Orthorhombic Li2SiSe3 from first principles

This crystal was derived from Ag2SiS3 (Cmc21) by replacing Ag by Li, then replacing S by Se.

Method
Structure relaxed by PBEsol in the program VASP. Also run on that structure: the hybrid HSE06 (VASP). Relaxed separately: the machine-learned potential PET-OMAD-S.

Computing times, on virtual CPUs of a shared Intel Xeon server
Method | k-points | One run
PBEsol (VASP) | 4×4×4 | not given
r2SCAN (GPAW) | 4×4×4 | 2.2 min on 2 CPUs
TASK (GPAW) | 4×4×4 | 2.8 min on 2 CPUs
DD-RSH-CAM (VASP) | 2×2×2 | not given
HSE06 (VASP) | 3×3×3 | not given
PET-OMAD-S | n/a | under 1 s on 1 CPU
One run is the wall time to compute the 12-atom cell from scratch, at fixed geometry with those k-points, plus any analysis of its bands, orbitals and charges, which differs between methods. One run of DD-RSH-CAM (VASP) leaves out the run for its permittivity. Semilocal runs correct the energies, forces and stresses of HSE06 (VASP) for a coarse k-mesh, and a single run's time leaves them out.

The HSE06 k-mesh is coarse, which can put its gap about 0.05 eV off.

Structure
The crystal is orthorhombic (Cmc21). Its primitive cell in extended XYZ format, in Å:
12
Lattice="6.0804 -3.5512 0 6.0804 3.5512 0 0 0 6.2959" pbc="T T T"
Si 6.08 -1.156 3.014
Si 6.08 1.156 6.162
Se 6.08 -1.05 5.389
Se 6.08 1.05 2.241
Se 7.972 -2.181 2.437
Se 4.189 2.181 5.585
Se 4.189 -2.181 2.437
Se 7.972 2.181 5.585
Li 1.999 1.071 6.235
Li 10.162 -1.071 3.087
Li 10.162 1.071 6.235
Li 1.999 -1.071 3.087

Li has 4 Se at 2.52 to 2.60 Å; Si has 4 Se at 2.23 to 2.38 Å.

Stability
At 0 K, PBEsol finds no imaginary vibration at the zone centre.

Properties
Band gap (eV): PBEsol gives 2.24, HSE06 gives 3.24
Formation energy (eV/atom): PBEsol gives −0.855, PET-OMAD-S gives −0.858
Volume per atom (Å³): PBEsol gives 22.66, PET-OMAD-S gives 22.59
Mean static permittivity: PBEsol gives 7.7
Bulk modulus (GPa): PBEsol gives 32, PET-OMAD-S gives 31
Harmonic-mean electron mass (m_e): PBEsol gives 0.526, HSE06 gives 0.521

In PBEsol the gap is indirect; the valence edge is mainly Se p; the conduction edge is mainly Se p and Si s. TASK in the program GPAW disagrees on the harmonic-mean electron mass, giving 0.702 m_e.